Relaxed structures: NbCrGaC

In NbCrGaC, one C atom in 8 was replaced by B, Si or Se. All runs used one cell of 32 atoms, in which the atoms and the lattice relaxed.

NbCrGaC (P63mc), relaxed in r2SCAN (our DFT code):
{"group": "P6_3mc", "cell": {"a": 3.028, "c": 12.841}, "sites": [["C", "2a", 0, 0, 0.1018], ["Cr", "2b", "1/3", "2/3", 0.6728], ["Ga", "2b", "1/3", "2/3", 0.3264], ["Nb", "2b", "1/3", "2/3", 0.9996]]}

NbCrGaC (P63mc), relaxed in r2SCAN+rVV10 (our DFT code):
{"group": "P6_3mc", "cell": {"a": 3.018, "c": 12.822}, "sites": [["C", "2a", 0, 0, 0.1018], ["Cr", "2b", "1/3", "2/3", 0.1732], ["Ga", "2b", "1/3", "2/3", 0.8264], ["Nb", "2b", "1/3", "2/3", 0.4992]]}

NbCrGaC (P63mc), relaxed in TM (VASP):
{"group": "P6_3mc", "cell": {"a": 3.01, "c": 12.848}, "sites": [["C", "2a", 0, 0, 0.1013], ["Cr", "2b", "1/3", "2/3", 0.6734], ["Ga", "2b", "1/3", "2/3", 0.3263], ["Nb", "2b", "1/3", "2/3", 0.9998]]}

NbCrGaC (P63mc), relaxed in HSE06 (our DFT code):
{"group": "P6_3mc", "cell": {"a": 3.004, "c": 12.814}, "sites": [["C", "2a", 0, 0, 0.1019], ["Cr", "2b", "1/3", "2/3", 0.6729], ["Ga", "2b", "1/3", "2/3", 0.3259], ["Nb", "2b", "1/3", "2/3", 0]]}

B substituting for C in NbCrGaC (P63mc), 1 in 8, relaxed in r2SCAN (our DFT code):
{"group": "P3m1", "cell": {"a": 6.066, "c": 12.843}, "sites": [["B", "1a", 0, 0, 0.396], ["C", "1a", 0, 0, 0.8981], ["C", "3d", 0.0002, 0.5001, 0.8985], ["C", "3d", 0.5, 0.0001, 0.3991], ["Cr", "1b", "1/3", "2/3", 0.8277], ["Cr", "1c", "2/3", "1/3", 0.3278], ["Cr", "3d", 0.1719, 0.3438, 0.3248], ["Cr", "3d", 0.3335, 0.1667, 0.8273], ["Ga", "1b", "1/3", "2/3", 0.1717], ["Ga", "1c", "2/3", "1/3", 0.6742], ["Ga", "3d", 0.167, 0.334, 0.6739], ["Ga", "3d", 0.3339, 0.1669, 0.1736], ["Nb", "1b", "1/3", "2/3", 0.5008], ["Nb", "1c", "2/3", "1/3", 0.9997], ["Nb", "3d", 0.1665, 0.3329, 0.0005], ["Nb", "3d", 0.3348, 0.1674, 0.5018]]}

B substituting for C in NbCrGaC (P63mc), 1 in 8, relaxed in PBEsol (our DFT code):
{"group": "P3m1", "cell": {"a": 6.027, "c": 12.793}, "sites": [["B", "1a", 0, 0, 0.3959], ["C", "1a", 0, 0, 0.8984], ["C", "3d", 0.0002, 0.5001, 0.8988], ["C", "3d", 0.5001, 0.0003, 0.3996], ["Cr", "1b", "1/3", "2/3", 0.8278], ["Cr", "1c", "2/3", "1/3", 0.3279], ["Cr", "3d", 0.1725, 0.345, 0.3247], ["Cr", "3d", 0.3337, 0.1668, 0.8275], ["Ga", "1b", "1/3", "2/3", 0.1712], ["Ga", "1c", "2/3", "1/3", 0.6742], ["Ga", "3d", 0.1669, 0.3338, 0.6739], ["Ga", "3d", 0.3337, 0.1668, 0.1734], ["Nb", "1b", "1/3", "2/3", 0.5007], ["Nb", "1c", "2/3", "1/3", 0.9996], ["Nb", "3d", 0.1665, 0.3329, 0.0001], ["Nb", "3d", 0.335, 0.1675, 0.5016]]}

B substituting for C in NbCrGaC (P63mc), 1 in 8, relaxed in HSE06 (our DFT code):
{"group": "P3m1", "cell": {"a": 6.034, "c": 12.761}, "sites": [["B", "1a", 0, 0, 0.3955], ["C", "1a", 0, 0, 0.898], ["C", "3d", 0.0001, 0.5001, 0.3986], ["C", "3d", 0.0003, 0.5002, 0.8983], ["Cr", "1b", "1/3", "2/3", 0.8278], ["Cr", "1c", "2/3", "1/3", 0.3282], ["Cr", "3d", 0.1715, 0.3431, 0.325], ["Cr", "3d", 0.3333, 0.1667, 0.8273], ["Ga", "1b", "1/3", "2/3", 0.1724], ["Ga", "1c", "2/3", "1/3", 0.6744], ["Ga", "3d", 0.1671, 0.3342, 0.6743], ["Ga", "3d", 0.3341, 0.167, 0.1744], ["Nb", "1b", "1/3", "2/3", 0.5], ["Nb", "1c", "2/3", "1/3", 0.9992], ["Nb", "3d", 0.1664, 0.3329, 0.0002], ["Nb", "3d", 0.3352, 0.1676, 0.5014]]}

Si substituting for C in NbCrGaC (P63mc), 1 in 8, relaxed in r2SCAN (our DFT code):
{"group": "P3m1", "cell": {"a": 6.201, "c": 12.631}, "sites": [["C", "1a", 0, 0, 0.8982], ["C", "3d", 0.0007, 0.5004, 0.9002], ["C", "3d", 0.5003, 0.0007, 0.4064], ["Cr", "1b", "1/3", "2/3", 0.8285], ["Cr", "1c", "2/3", "1/3", 0.3304], ["Cr", "3d", 0.2011, 0.4023, 0.3235], ["Cr", "3d", 0.3338, 0.1669, 0.8306], ["Ga", "1b", "1/3", "2/3", 0.1612], ["Ga", "1c", "2/3", "1/3", 0.6731], ["Ga", "3d", 0.1627, 0.3255, 0.6766], ["Ga", "3d", 0.3308, 0.1654, 0.1772], ["Nb", "1b", "1/3", "2/3", 0.512], ["Nb", "1c", "2/3", "1/3", 0.0005], ["Nb", "3d", 0.1649, 0.3297, 0.0003], ["Nb", "3d", 0.3282, 0.1641, 0.5001], ["Si", "1a", 0, 0, 0.3453]]}

Si substituting for C in NbCrGaC (P63mc), 1 in 8, relaxed in PBEsol (our DFT code):
{"group": "P3m1", "cell": {"a": 6.156, "c": 12.591}, "sites": [["C", "1a", 0, 0, 0.898], ["C", "3d", 0.0006, 0.5003, 0.9004], ["C", "3d", 0.5007, 0.0014, 0.4064], ["Cr", "1b", "1/3", "2/3", 0.8289], ["Cr", "1c", "2/3", "1/3", 0.3309], ["Cr", "3d", 0.2014, 0.4028, 0.3229], ["Cr", "3d", 0.334, 0.167, 0.8304], ["Ga", "1b", "1/3", "2/3", 0.1605], ["Ga", "1c", "2/3", "1/3", 0.6733], ["Ga", "3d", 0.1635, 0.3269, 0.6765], ["Ga", "3d", 0.3308, 0.1654, 0.177], ["Nb", "1b", "1/3", "2/3", 0.5108], ["Nb", "1c", "2/3", "1/3", 0.0002], ["Nb", "3d", 0.1648, 0.3297, 0], ["Nb", "3d", 0.3295, 0.1648, 0.5009], ["Si", "1a", 0, 0, 0.3485]]}

Si substituting for C in NbCrGaC (P63mc), 1 in 8, relaxed in HSE06 (our DFT code):
{"group": "P3m1", "cell": {"a": 6.159, "c": 12.606}, "sites": [["C", "1a", 0, 0, 0.8981], ["C", "3d", 0.0007, 0.5003, 0.9], ["C", "3d", 0.0031, 0.5016, 0.4066], ["Cr", "1b", "1/3", "2/3", 0.8285], ["Cr", "1c", "2/3", "1/3", 0.3321], ["Cr", "3d", 0.1999, 0.3998, 0.3242], ["Cr", "3d", 0.3342, 0.1671, 0.8305], ["Ga", "1b", "1/3", "2/3", 0.1623], ["Ga", "1c", "2/3", "1/3", 0.6741], ["Ga", "3d", 0.1629, 0.3258, 0.6771], ["Ga", "3d", 0.3328, 0.1664, 0.1771], ["Nb", "1b", "1/3", "2/3", 0.5122], ["Nb", "1c", "2/3", "1/3", 0.9998], ["Nb", "3d", 0.165, 0.33, 0.9995], ["Nb", "3d", 0.3283, 0.1641, 0.4994], ["Si", "1a", 0, 0, 0.344]]}

Se substituting for C in NbCrGaC (P63mc), 1 in 8, relaxed in r2SCAN (our DFT code):
{"group": "P3m1", "cell": {"a": 6.192, "c": 12.742}, "sites": [["C", "1a", 0, 0, 0.8981], ["C", "3d", 0.002, 0.501, 0.8992], ["C", "3d", 0.5013, 0.0026, 0.4075], ["Cr", "1b", "1/3", "2/3", 0.8293], ["Cr", "1c", "2/3", "1/3", 0.3304], ["Cr", "3d", 0.2016, 0.4031, 0.3221], ["Cr", "3d", 0.3321, 0.1661, 0.8297], ["Ga", "1b", "1/3", "2/3", 0.1614], ["Ga", "1c", "2/3", "1/3", 0.6752], ["Ga", "3d", 0.1652, 0.3304, 0.6771], ["Ga", "3d", 0.3458, 0.1729, 0.1728], ["Nb", "1b", "1/3", "2/3", 0.5112], ["Nb", "1c", "2/3", "1/3", 0.9958], ["Nb", "3d", 0.1651, 0.3303, 0.9999], ["Nb", "3d", 0.3361, 0.1681, 0.5048], ["Se", "1a", 0, 0, 0.3538]]}

Se substituting for C in NbCrGaC (P63mc), 1 in 8, relaxed in PBEsol (our DFT code):
{"group": "P3m1", "cell": {"a": 6.157, "c": 12.665}, "sites": [["C", "1a", 0, 0, 0.8982], ["C", "3d", 0.0016, 0.5008, 0.8993], ["C", "3d", 0.5013, 0.0026, 0.4076], ["Cr", "1b", "1/3", "2/3", 0.8292], ["Cr", "1c", "2/3", "1/3", 0.3308], ["Cr", "3d", 0.2012, 0.4023, 0.3225], ["Cr", "3d", 0.3327, 0.1664, 0.8298], ["Ga", "1b", "1/3", "2/3", 0.1614], ["Ga", "1c", "2/3", "1/3", 0.675], ["Ga", "3d", 0.1651, 0.3301, 0.677], ["Ga", "3d", 0.3434, 0.1717, 0.173], ["Nb", "1b", "1/3", "2/3", 0.5106], ["Nb", "1c", "2/3", "1/3", 0.9964], ["Nb", "3d", 0.1653, 0.3305, 0.9995], ["Nb", "3d", 0.3358, 0.1679, 0.5044], ["Se", "1a", 0, 0, 0.3542]]}

Se substituting for C in NbCrGaC (P63mc), 1 in 8, relaxed in r2SCAN+rVV10 (our DFT code):
{"group": "P3m1", "cell": {"a": 6.175, "c": 12.711}, "sites": [["C", "1a", 0, 0, 0.898], ["C", "3d", 0.0019, 0.501, 0.8992], ["C", "3d", 0.5013, 0.0026, 0.4074], ["Cr", "1b", "1/3", "2/3", 0.8289], ["Cr", "1c", "2/3", "1/3", 0.3302], ["Cr", "3d", 0.2015, 0.4031, 0.3216], ["Cr", "3d", 0.3323, 0.1662, 0.8293], ["Ga", "1b", "1/3", "2/3", 0.1612], ["Ga", "1c", "2/3", "1/3", 0.6753], ["Ga", "3d", 0.1652, 0.3304, 0.6772], ["Ga", "3d", 0.3453, 0.1727, 0.173], ["Nb", "1b", "1/3", "2/3", 0.5114], ["Nb", "1c", "2/3", "1/3", 0.9963], ["Nb", "3d", 0.1651, 0.3302, 0.0002], ["Nb", "3d", 0.3361, 0.168, 0.5052], ["Se", "1a", 0, 0, 0.3541]]}

Se substituting for C in NbCrGaC (P63mc), 1 in 8, relaxed in HSE06 (our DFT code):
{"group": "P3m1", "cell": {"a": 6.157, "c": 12.668}, "sites": [["C", "1a", 0, 0, 0.8976], ["C", "3d", 0.0001, 0.5, 0.4071], ["C", "3d", 0.0018, 0.5009, 0.8995], ["Cr", "1b", "1/3", "2/3", 0.8296], ["Cr", "1c", "2/3", "1/3", 0.3307], ["Cr", "3d", 0.2004, 0.4009, 0.3225], ["Cr", "3d", 0.3327, 0.1664, 0.8297], ["Ga", "1b", "1/3", "2/3", 0.162], ["Ga", "1c", "2/3", "1/3", 0.6753], ["Ga", "3d", 0.1653, 0.3305, 0.6776], ["Ga", "3d", 0.3436, 0.1718, 0.1738], ["Nb", "1b", "1/3", "2/3", 0.5112], ["Nb", "1c", "2/3", "1/3", 0.996], ["Nb", "3d", 0.165, 0.33, 0.9993], ["Nb", "3d", 0.3354, 0.1677, 0.5036], ["Se", "1a", 0, 0, 0.3528]]}
